Cubic HfCoCu4 from first principles

HfCoCu4 was derived from ZrCoCu4 (F-43m) by replacing Zr by Hf.

How was it computed?
We optimised the atoms and lattice with plane-wave PBEsol in our DFT code, keeping the symmetry. For comparison we relaxed it with the hybrid HSE06 (our DFT code), the machine-learned potential MACE-MPA-0 and r2SCAN (VASP).

Computing times, on virtual CPUs of a shared AMD EPYC server
Method | k-points | One run
PBEsol (our DFT code) | 10×10×10 | 53 s on 1 CPU
r2SCAN (VASP) | 10×10×10 | not given
MS1 (VASP) | 10×10×10 | not given
HSE06 (our DFT code) | 8×8×8 | 46 s on 12 CPUs
MACE-MPA-0 | n/a | under 1 s on 1 CPU
PBEsol+DMFT (w2dynamics) | 16×16×16 | not given
One run is the wall time to compute the 6-atom cell from scratch, at fixed geometry with those k-points, plus any analysis of its bands, orbitals and charges, which differs between methods. DMFT's k-points and times are for primitive cells, which can have fewer atoms, and one run covers its bands and all the iterations of its loop.

HSE06 tends to make a metal's bands too wide and its moments too large, so a GGA is often nearer to measurement. The density of states is a broadened average over interpolated bands, and can be 20% or more from the value at the Fermi level itself. Bulk HfCoCu4 was computed with parallel spins. At its relaxed geometry under PBEsol, the lower of two antiparallel starts ends within 15 meV per magnetic atom, so the true order is left open.

Where are the atoms?
The crystal is cubic (F-43m). Its primitive cell in fractional coordinates:
a, b, c = 4.744, 4.744, 4.744 Å; α, β, γ = 60°, 60°, 60°
Co 0.75 0.75 0.75
Cu 0.3757 0.8729 0.3757
Cu 0.3757 0.3757 0.8729
Cu 0.3757 0.3757 0.3757
Cu 0.8729 0.3757 0.3757
Hf 0 0 0

What does the calculation predict?
Formation energy (eV/atom): PBEsol gives −0.066, MACE-MPA-0 gives −0.060
Spin moment per atom (μB): PBEsol gives 0.08, HSE06 gives 0.27, r2SCAN gives 0.21
Volume per atom (Å³): PBEsol gives 12.58, MACE-MPA-0 gives 13.13
Bulk modulus (GPa): MACE-MPA-0 gives 155
Density of states at E_F (states/eV per atom): PBEsol gives 0.86, HSE06 gives 0.41, r2SCAN gives 0.60

It has no band gap in PBEsol. It has none in HSE06 either. Dynamical mean-field theory (PBEsol+DMFT in w2dynamics; U = 7.3 eV and J = 0.88 eV on Co d) describes the paramagnet at 600 K. Such results depend on U and J. The paramagnet is a Fermi liquid. It has a mass enhancement of 1.6 and unscreened d moments of up to 0.8 μB.

What is known of its stability?
At 0 K, MACE-MPA-0 finds no imaginary vibration in a supercell of 48 atoms.